Relaxed structures: LaLuO3

Shear strain was applied to LaLuO3 between [0001] and [1-100]. The strain is the decrease of the right angle between them, in hundredths of a radian. Indices refer to the conventional cell of the ordered crystal (P3m1). Only the atoms relaxed in the strained cells.

LaLuO3 (P3m1), +2.25% shear strain between [0001] and [1-100], relaxed in PBE (VASP):
{"group": "Cm", "cell": {"a": 6.52, "b": 3.764, "c": 5.997, "beta": 91.29}, "sites": [["La", "2a", 0.3315, 0, 0.2246], ["Lu", "2a", 0.1708, 0.5, 0.7305], ["O", "2a", 0.1668, 0.5, 0.3731], ["O", "2a", 0.3347, 0, 0.6729], ["O", "2a", 0.4963, 0.5, 0.9988]]}

LaLuO3 (P3m1), +4.5% shear strain between [0001] and [1-100], relaxed in PBE (VASP):
{"group": "Cm", "cell": {"a": 6.521, "b": 3.764, "c": 5.998, "beta": 92.58}, "sites": [["La", "2a", 0.3294, 0, 0.2249], ["Lu", "2a", 0.1753, 0.5, 0.7302], ["O", "2a", 0.1669, 0.5, 0.373], ["O", "2a", 0.3364, 0, 0.6724], ["O", "2a", 0.492, 0.5, 0.9993]]}

LaLuO3 (P3m1), +6.75% shear strain between [0001] and [1-100], relaxed in PBE (VASP) (doubtful):
{"group": "Cm", "cell": {"a": 6.523, "b": 3.764, "c": 6.0, "beta": 93.87}, "sites": [["La", "2a", 0.3271, 0, 0.2255], ["Lu", "2a", 0.1803, 0.5, 0.7297], ["O", "2a", 0.167, 0.5, 0.3728], ["O", "2a", 0.3385, 0, 0.6716], ["O", "2a", 0.4872, 0.5, 0.0005]]}
